Relaxed structures: InAl3As4

In InAl3As4, every As atom was replaced by P or Sb. Each began in the structure of InAl3As4, and the atoms and the lattice relaxed within its symmetry.

InAl3As4 (R3m), relaxed in PBEsol (VASP):
{"group": "R3m", "cell": {"a": 4.088, "c": 40.088}, "sites": [["Al", "3a", 0, 0, 0.25], ["Al", "3a", 0, 0, 0.5022], ["Al", "3a", 0, 0, 0.9976], ["As", "3a", 0, 0, 0.0586], ["As", "3a", 0, 0, 0.3114], ["As", "3a", 0, 0, 0.5636], ["As", "3a", 0, 0, 0.8161], ["In", "3a", 0, 0, 0.7506]]}

InAl3As4 (R3m), relaxed in LDA (Quantum ESPRESSO):
{"group": "R3m", "cell": {"a": 4.053, "c": 39.742}, "sites": [["Al", "3a", 0, 0, 0.0024], ["Al", "3a", 0, 0, 0.4979], ["Al", "3a", 0, 0, 0.75], ["As", "3a", 0, 0, 0.1839], ["As", "3a", 0, 0, 0.4364], ["As", "3a", 0, 0, 0.6886], ["As", "3a", 0, 0, 0.9414], ["In", "3a", 0, 0, 0.2494]]}

InAl3As4 (R3m), relaxed in rSCAN (VASP):
{"group": "R3m", "cell": {"a": 4.086, "c": 40.118}, "sites": [["Al", "3a", 0, 0, 0.25], ["Al", "3a", 0, 0, 0.5023], ["Al", "3a", 0, 0, 0.9976], ["As", "3a", 0, 0, 0.0584], ["As", "3a", 0, 0, 0.3113], ["As", "3a", 0, 0, 0.5636], ["As", "3a", 0, 0, 0.8163], ["In", "3a", 0, 0, 0.7506]]}

InAl3P4 (R3m), relaxed in PBEsol (VASP):
{"group": "R3m", "cell": {"a": 3.938, "c": 38.633}, "sites": [["Al", "3a", 0, 0, 0.0025], ["Al", "3a", 0, 0, 0.4977], ["Al", "3a", 0, 0, 0.75], ["In", "3a", 0, 0, 0.2494], ["P", "3a", 0, 0, 0.1837], ["P", "3a", 0, 0, 0.4363], ["P", "3a", 0, 0, 0.6886], ["P", "3a", 0, 0, 0.9417]]}

InAl3P4 (R3m), relaxed in LDA (Quantum ESPRESSO):
{"group": "R3m", "cell": {"a": 3.909, "c": 38.33}, "sites": [["Al", "3a", 0, 0, 0.0025], ["Al", "3a", 0, 0, 0.4978], ["Al", "3a", 0, 0, 0.75], ["In", "3a", 0, 0, 0.2494], ["P", "3a", 0, 0, 0.1838], ["P", "3a", 0, 0, 0.4363], ["P", "3a", 0, 0, 0.6886], ["P", "3a", 0, 0, 0.9416]]}

InAl3P4 (R3m), relaxed in rSCAN (VASP):
{"group": "R3m", "cell": {"a": 3.94, "c": 38.671}, "sites": [["Al", "3a", 0, 0, 0.0026], ["Al", "3a", 0, 0, 0.4976], ["Al", "3a", 0, 0, 0.75], ["In", "3a", 0, 0, 0.2495], ["P", "3a", 0, 0, 0.1836], ["P", "3a", 0, 0, 0.4363], ["P", "3a", 0, 0, 0.6887], ["P", "3a", 0, 0, 0.9418]]}

InAl3Sb4 (R3m), relaxed in PBEsol (VASP):
{"group": "R3m", "cell": {"a": 4.423, "c": 43.34}, "sites": [["Al", "3a", 0, 0, 0.2499], ["Al", "3a", 0, 0, 0.5017], ["Al", "3a", 0, 0, 0.9981], ["In", "3a", 0, 0, 0.7505], ["Sb", "3a", 0, 0, 0.0594], ["Sb", "3a", 0, 0, 0.3116], ["Sb", "3a", 0, 0, 0.5634], ["Sb", "3a", 0, 0, 0.8154]]}

InAl3Sb4 (R3m), relaxed in LDA (Quantum ESPRESSO):
{"group": "R3m", "cell": {"a": 4.375, "c": 42.865}, "sites": [["Al", "3a", 0, 0, 0.0019], ["Al", "3a", 0, 0, 0.4984], ["Al", "3a", 0, 0, 0.7501], ["In", "3a", 0, 0, 0.2495], ["Sb", "3a", 0, 0, 0.1846], ["Sb", "3a", 0, 0, 0.4366], ["Sb", "3a", 0, 0, 0.6883], ["Sb", "3a", 0, 0, 0.9406]]}

InAl3Sb4 (R3m), relaxed in rSCAN (VASP):
{"group": "R3m", "cell": {"a": 4.436, "c": 43.506}, "sites": [["Al", "3a", 0, 0, 0.002], ["Al", "3a", 0, 0, 0.4982], ["Al", "3a", 0, 0, 0.75], ["In", "3a", 0, 0, 0.2495], ["Sb", "3a", 0, 0, 0.1845], ["Sb", "3a", 0, 0, 0.4366], ["Sb", "3a", 0, 0, 0.6884], ["Sb", "3a", 0, 0, 0.9407]]}

InAl3P4 (R3m), held on the lattice of InAl3As4, relaxed in PBEsol (VASP):
{"group": "R3m", "cell": {"a": 4.088, "c": 40.088}, "sites": [["Al", "3a", 0, 0, 0.2501], ["Al", "3a", 0, 0, 0.5024], ["Al", "3a", 0, 0, 0.9978], ["In", "3a", 0, 0, 0.75], ["P", "3a", 0, 0, 0.0586], ["P", "3a", 0, 0, 0.3114], ["P", "3a", 0, 0, 0.5636], ["P", "3a", 0, 0, 0.8161]]}

InAl3P4 (R3m), held on the lattice of InAl3As4, relaxed in LDA (Quantum ESPRESSO):
{"group": "R3m", "cell": {"a": 4.053, "c": 39.744}, "sites": [["Al", "3a", 0, 0, 0.2501], ["Al", "3a", 0, 0, 0.5023], ["Al", "3a", 0, 0, 0.9978], ["In", "3a", 0, 0, 0.7501], ["P", "3a", 0, 0, 0.0587], ["P", "3a", 0, 0, 0.3114], ["P", "3a", 0, 0, 0.5636], ["P", "3a", 0, 0, 0.816]]}

InAl3P4 (R3m), held on the lattice of InAl3As4, relaxed in rSCAN (VASP):
{"group": "R3m", "cell": {"a": 4.086, "c": 40.117}, "sites": [["Al", "3a", 0, 0, 0.0023], ["Al", "3a", 0, 0, 0.4975], ["Al", "3a", 0, 0, 0.7498], ["In", "3a", 0, 0, 0.25], ["P", "3a", 0, 0, 0.1837], ["P", "3a", 0, 0, 0.4364], ["P", "3a", 0, 0, 0.6887], ["P", "3a", 0, 0, 0.9416]]}
